Relaxed structures: FePt2Ni6

Films of FePt2Ni6 with (001) faces were cut to different thicknesses. Each has the bulk's composition, and bare surfaces. Indices refer to the conventional cell of the ordered crystal (C2/m). The in-plane lattice was held at the bulk's, and all atoms relaxed.

The (001) surface of FePt2Ni6 (C2/m), 7.2 Å film, spin-polarized, relaxed in r2SCAN:
9
Lattice="3.5899 0 0 -1.7949 4.097 0 0 0 19.2553" pbc="T T F"
Pt 1.795 0.095 6.557
Ni 0 1.723 7.356
Ni 1.795 3.325 8.096
Ni 1.795 0.937 8.877
Fe 0 2.579 9.628
Ni 0 0.123 10.379
Ni 1.795 1.833 11.159
Ni 0 3.434 11.9
Pt 0 0.965 12.698

The (001) surface of FePt2Ni6 (C2/m), 7.2 Å film, spin-polarized, relaxed in PBEsol:
9
Lattice="3.578 0 0 -1.789 4.0654 0 0 0 19.2553" pbc="T T F"
Pt 1.789 0.077 6.584
Ni 0 1.701 7.36
Ni 1.789 3.292 8.112
Ni 1.789 0.93 8.889
Fe 0 2.559 9.628
Ni 0 0.122 10.366
Ni 1.789 1.825 11.143
Ni 0 3.417 11.895
Pt 0 0.975 12.671

The (001) surface of FePt2Ni6 (C2/m), 14.4 Å film, spin-polarized, relaxed in r2SCAN:
18
Lattice="3.5899 0 0 -1.7949 4.097 0 0 0 26.4589" pbc="T T F"
Pt 1.795 0.102 6.522
Ni 0 1.729 7.317
Ni 1.795 3.328 8.056
Ni 1.795 0.942 8.848
Fe 0 2.593 9.588
Ni 0 0.131 10.35
Ni 1.795 1.831 11.107
Ni 0 3.427 11.895
Pt 0 0.973 12.743
Pt 1.795 2.666 13.716
Ni 1.795 0.211 14.564
Ni 0 1.808 15.352
Ni 1.795 3.508 16.109
Fe 1.795 1.045 16.871
Ni 0 2.697 17.611
Ni 0 0.311 18.403
Ni 1.795 1.91 19.142
Pt 0 3.537 19.937

The (001) surface of FePt2Ni6 (C2/m), 14.4 Å film, spin-polarized, relaxed in PBEsol:
18
Lattice="3.578 0 0 -1.789 4.0654 0 0 0 26.4589" pbc="T T F"
Pt 1.789 0.075 6.588
Ni 0 1.696 7.357
Ni 1.789 3.283 8.107
Ni 1.789 0.926 8.895
Fe 0 2.563 9.624
Ni 0 0.127 10.371
Ni 1.789 1.809 11.129
Ni 0 3.413 11.909
Pt 0 0.972 12.757
Pt 1.789 2.639 13.702
Ni 1.789 0.198 14.55
Ni 0 1.802 15.33
Ni 1.789 3.484 16.088
Fe 1.789 1.048 16.835
Ni 0 2.685 17.564
Ni 0 0.327 18.352
Ni 1.789 1.915 19.102
Pt 0 3.535 19.871

The (001) surface of FePt2Ni6 (C2/m), 21.6 Å film, spin-polarized, relaxed in r2SCAN:
27
Lattice="3.5899 0 0 -1.7949 4.097 0 0 0 33.6624" pbc="T T F"
Pt 1.795 0.112 6.486
Ni 0 1.738 7.281
Ni 1.795 3.337 8.02
Ni 1.795 0.952 8.812
Fe 0 2.604 9.551
Ni 0 0.142 10.313
Ni 1.795 1.842 11.071
Ni 0 3.437 11.857
Pt 0 0.982 12.707
Pt 1.795 2.675 13.682
Ni 1.795 0.22 14.53
Ni 0 1.815 15.313
Ni 1.795 3.515 16.081
Fe 1.795 1.06 16.831
Ni 0 2.702 17.581
Ni 0 0.305 18.35
Ni 1.795 1.9 19.133
Pt 0 3.542 19.98
Pt 0 1.138 20.955
Ni 1.795 2.78 21.805
Ni 1.795 0.278 22.591
Ni 0 1.978 23.349
Fe 1.795 3.613 24.111
Ni 1.795 1.168 24.85
Ni 0 2.88 25.643
Ni 0 0.382 26.382
Pt 1.795 2.008 27.176

The (001) surface of FePt2Ni6 (C2/m), 21.6 Å film, spin-polarized, relaxed in PBEsol:
27
Lattice="3.578 0 0 -1.789 4.0654 0 0 0 33.6624" pbc="T T F"
Pt 1.789 0.087 6.585
Ni 0 1.706 7.352
Ni 1.789 3.295 8.102
Ni 1.789 0.936 8.892
Fe 0 2.572 9.619
Ni 0 0.136 10.369
Ni 1.789 1.818 11.126
Ni 0 3.418 11.906
Pt 0 0.976 12.755
Pt 1.789 2.642 13.702
Ni 1.789 0.201 14.548
Ni 0 1.8 15.328
Ni 1.789 3.48 16.09
Fe 1.789 1.052 16.831
Ni 0 2.689 17.572
Ni 0 0.304 18.334
Ni 1.789 1.903 19.115
Pt 0 3.528 19.96
Pt 0 1.128 20.907
Ni 1.789 2.751 21.756
Ni 1.789 0.286 22.536
Ni 0 1.968 23.294
Fe 1.789 3.597 24.044
Ni 1.789 1.168 24.771
Ni 0 2.874 25.56
Ni 0 0.397 26.31
Pt 1.789 2.017 27.078
